Relaxed structures: NiSe2

Films of NiSe2 with (001) faces were cut to different thicknesses. Each has the bulk's composition, and bare surfaces. The in-plane lattice was held at the bulk's, and all atoms relaxed.

The (001) surface of NiSe2 (Pnnm), 3.6 Å film, relaxed in r2SCAN:
6
Lattice="4.8963 0 0 0 5.9926 0 0 0 14.8132" pbc="T T F"
Se 0.811 2.044 6.532
Se 4.085 3.948 6.532
Ni 0 0 7.154
Ni 2.448 2.996 7.659
Se 3.259 0.952 8.281
Se 1.637 5.041 8.281

The (001) surface of NiSe2 (Pnnm), 3.6 Å film, relaxed in PBEsol:
6
Lattice="4.8478 0 0 0 5.8779 0 0 0 14.8132" pbc="T T F"
Se 0.818 1.995 6.516
Se 4.029 3.883 6.516
Ni 0 0 7.146
Ni 2.424 2.939 7.667
Se 3.242 0.944 8.298
Se 1.606 4.933 8.298

The (001) surface of NiSe2 (Pnnm), 5.4 Å film, relaxed in r2SCAN:
9
Lattice="4.8963 0 0 0 5.9926 0 0 0 16.6264" pbc="T T F"
Se 0.9 2.185 6.502
Se 3.996 3.808 6.502
Ni 0 0 6.891
Se 3.354 0.816 8.313
Ni 2.448 2.996 8.313
Se 1.543 5.176 8.313
Ni 0 0 9.735
Se 0.9 2.185 10.124
Se 3.996 3.808 10.124

The (001) surface of NiSe2 (Pnnm), 5.4 Å film, relaxed in PBEsol:
9
Lattice="4.8478 0 0 0 5.8779 0 0 0 16.6264" pbc="T T F"
Se 0.914 2.132 6.519
Se 3.934 3.746 6.519
Ni 0 0 6.884
Se 3.333 0.816 8.313
Ni 2.424 2.939 8.313
Se 1.515 5.062 8.313
Ni 0 0 9.742
Se 0.914 2.132 10.108
Se 3.934 3.746 10.108

The (001) surface of NiSe2 (Pnnm), 7.3 Å film, relaxed in r2SCAN:
12
Lattice="4.8963 0 0 0 5.9926 0 0 0 18.4396" pbc="T T F"
Se 0.87 2.163 6.455
Se 4.026 3.83 6.455
Ni 0 0 6.88
Ni 2.448 2.996 8.319
Se 3.399 0.782 8.365
Se 1.498 5.21 8.365
Ni 0 0 10.12
Se 0.95 2.214 10.075
Se 3.946 3.779 10.075
Ni 2.448 2.996 11.56
Se 3.318 0.834 11.985
Se 1.578 5.159 11.985

The (001) surface of NiSe2 (Pnnm), 7.3 Å film, relaxed in PBEsol:
12
Lattice="4.8478 0 0 0 5.8779 0 0 0 18.4396" pbc="T T F"
Se 0.887 2.113 6.479
Se 3.96 3.765 6.479
Ni 0 0 6.879
Ni 2.424 2.939 8.308
Se 3.385 0.782 8.384
Se 1.463 5.096 8.384
Ni 0 0 10.132
Se 0.961 2.157 10.056
Se 3.887 3.721 10.056
Ni 2.424 2.939 11.56
Se 3.311 0.826 11.961
Se 1.536 5.052 11.961

The (001) surface of NiSe2 (Pnnm), 9.1 Å film, relaxed in r2SCAN:
15
Lattice="4.8963 0 0 0 5.9926 0 0 0 20.2528" pbc="T T F"
Se 0.885 2.165 6.482
Se 4.011 3.827 6.482
Ni 0 0 6.867
Se 3.388 0.781 8.335
Ni 2.448 2.996 8.278
Se 1.508 5.212 8.335
Ni 0 0 10.126
Se 1.031 2.239 10.126
Se 3.865 3.753 10.126
Se 3.388 0.781 11.918
Se 1.508 5.212 11.918
Ni 2.448 2.996 11.975
Ni 0 0 13.386
Se 0.885 2.165 13.77
Se 4.011 3.827 13.77

The (001) surface of NiSe2 (Pnnm), 9.1 Å film, relaxed in PBEsol:
15
Lattice="4.8478 0 0 0 5.8779 0 0 0 20.2528" pbc="T T F"
Se 0.902 2.113 6.507
Se 3.946 3.765 6.507
Ni 0 0 6.87
Ni 2.424 2.939 8.273
Se 3.375 0.783 8.359
Se 1.473 5.095 8.359
Ni 0 0 10.126
Se 1.057 2.174 10.126
Se 3.791 3.704 10.126
Se 3.375 0.783 11.894
Se 1.473 5.095 11.894
Ni 2.424 2.939 11.98
Ni 0 0 13.383
Se 0.902 2.113 13.746
Se 3.946 3.765 13.746
